Relaxed structures: Os

Hydrostatic pressure was applied to Os. The atoms and the lattice relaxed at each pressure.

Os (P63/mmc), at 2.5 GPa, relaxed in PBEsol (VASP):
{"group": "P6_3/mmc", "cell": {"a": 2.724, "c": 4.304}, "sites": [["Os", "2c", "1/3", "2/3", 0.25]]}

Os (P63/mmc), at 2.5 GPa, relaxed in LDA (Quantum ESPRESSO):
{"group": "P6_3/mmc", "cell": {"a": 2.708, "c": 4.278}, "sites": [["Os", "2c", "1/3", "2/3", 0.25]]}

Os (P63/mmc), at 2.5 GPa, relaxed in PBE (CP2K):
{"group": "P6_3/mmc", "cell": {"a": 2.739, "c": 4.323}, "sites": [["Os", "2c", "1/3", "2/3", 0.25]]}

Os (P63/mmc), at 5 GPa, relaxed in PBEsol (VASP):
{"group": "P6_3/mmc", "cell": {"a": 2.719, "c": 4.297}, "sites": [["Os", "2c", "1/3", "2/3", 0.25]]}

Os (P63/mmc), at 5 GPa, relaxed in LDA (Quantum ESPRESSO):
{"group": "P6_3/mmc", "cell": {"a": 2.703, "c": 4.271}, "sites": [["Os", "2c", "1/3", "2/3", 0.25]]}

Os (P63/mmc), at 5 GPa, relaxed in PBE (CP2K):
{"group": "P6_3/mmc", "cell": {"a": 2.734, "c": 4.315}, "sites": [["Os", "2c", "1/3", "2/3", 0.25]]}

Os (P63/mmc), at 7.5 GPa, relaxed in PBEsol (VASP):
{"group": "P6_3/mmc", "cell": {"a": 2.714, "c": 4.29}, "sites": [["Os", "2c", "1/3", "2/3", 0.25]]}

Os (P63/mmc), at 7.5 GPa, relaxed in LDA (Quantum ESPRESSO):
{"group": "P6_3/mmc", "cell": {"a": 2.698, "c": 4.264}, "sites": [["Os", "2c", "1/3", "2/3", 0.25]]}

Os (P63/mmc), at 7.5 GPa, relaxed in PBE (CP2K):
{"group": "P6_3/mmc", "cell": {"a": 2.728, "c": 4.308}, "sites": [["Os", "2c", "1/3", "2/3", 0.25]]}
